Relaxed structures: LaSc3B4O12

A uniaxial stress strained LaSc3B4O12 along [1-100]. Positive strain is tensile. The atoms and the rest of the lattice relaxed, so that the only stress is the imposed one.

LaSc3B4O12 (R32), -1% uniaxial strain along [1-100], relaxed in PBEsol (Quantum ESPRESSO):
{"group": "C2", "cell": {"a": 7.662, "b": 9.882, "c": 6.239, "beta": 111.22}, "sites": [["B", "2a", 0, 0.4495, 0], ["B", "2a", 0, 0.9988, 0], ["B", "4c", 0.2245, 0.7755, 0.5508], ["La", "2b", 0, 0.5074, 0.5], ["O", "2a", 0, 0.5896, 0], ["O", "2a", 0, 0.8589, 0], ["O", "4c", 0.0705, 0.0694, 0.8577], ["O", "4c", 0.0843, 0.3834, 0.8688], ["O", "4c", 0.1705, 0.7065, 0.7078], ["O", "4c", 0.2092, 0.1997, 0.5897], ["O", "4c", 0.2124, 0.9137, 0.5243], ["Sc", "2b", 0, 0.0472, 0.5], ["Sc", "4c", 0.2271, 0.7261, 0.0528]]}

LaSc3B4O12 (R32), -2% uniaxial strain along [1-100], relaxed in PBEsol (Quantum ESPRESSO):
{"group": "C2", "cell": {"a": 7.59, "b": 9.927, "c": 6.217, "beta": 110.38}, "sites": [["B", "2a", 0, 0.4495, 0], ["B", "2a", 0, 0.9979, 0], ["B", "4c", 0.2243, 0.7758, 0.5512], ["La", "2b", 0, 0.5122, 0.5], ["O", "2a", 0, 0.5891, 0], ["O", "2a", 0, 0.8587, 0], ["O", "4c", 0.0708, 0.0686, 0.8566], ["O", "4c", 0.0831, 0.3834, 0.8653], ["O", "4c", 0.1697, 0.7095, 0.7112], ["O", "4c", 0.2122, 0.1964, 0.5891], ["O", "4c", 0.2129, 0.913, 0.52], ["Sc", "2b", 0, 0.0463, 0.5], ["Sc", "4c", 0.2281, 0.7264, 0.0557]]}

LaSc3B4O12 (R32), -3% uniaxial strain along [1-100], relaxed in PBEsol (Quantum ESPRESSO):
{"group": "C2", "cell": {"a": 7.524, "b": 9.967, "c": 6.194, "beta": 109.53}, "sites": [["B", "2a", 0, 0.4495, 0], ["B", "2a", 0, 0.997, 0], ["B", "4c", 0.224, 0.7761, 0.5516], ["La", "2b", 0, 0.5159, 0.5], ["O", "2a", 0, 0.5886, 0], ["O", "2a", 0, 0.8586, 0], ["O", "4c", 0.0711, 0.068, 0.8555], ["O", "4c", 0.0821, 0.3835, 0.8621], ["O", "4c", 0.169, 0.7118, 0.7141], ["O", "4c", 0.2131, 0.9123, 0.5168], ["O", "4c", 0.2145, 0.194, 0.5887], ["Sc", "2b", 0, 0.0456, 0.5], ["Sc", "4c", 0.229, 0.7266, 0.058]]}

LaSc3B4O12 (R32), -3% uniaxial strain along [1-100], other dimensions held, relaxed in PBEsol (Quantum ESPRESSO):
{"group": "C2", "cell": {"a": 7.625, "b": 9.822, "c": 6.101, "beta": 110.52}, "sites": [["B", "2a", 0, 0.4475, 0], ["B", "2a", 0, 0.9974, 0], ["B", "4c", 0.2245, 0.7773, 0.5516], ["La", "2b", 0, 0.5119, 0.5], ["O", "2a", 0, 0.588, 0], ["O", "2a", 0, 0.8575, 0], ["O", "4c", 0.0752, 0.0684, 0.8599], ["O", "4c", 0.0832, 0.381, 0.8643], ["O", "4c", 0.1655, 0.7107, 0.7096], ["O", "4c", 0.2082, 0.197, 0.5855], ["O", "4c", 0.2135, 0.9153, 0.5188], ["Sc", "2b", 0, 0.0462, 0.5], ["Sc", "4c", 0.2265, 0.726, 0.0569]]}
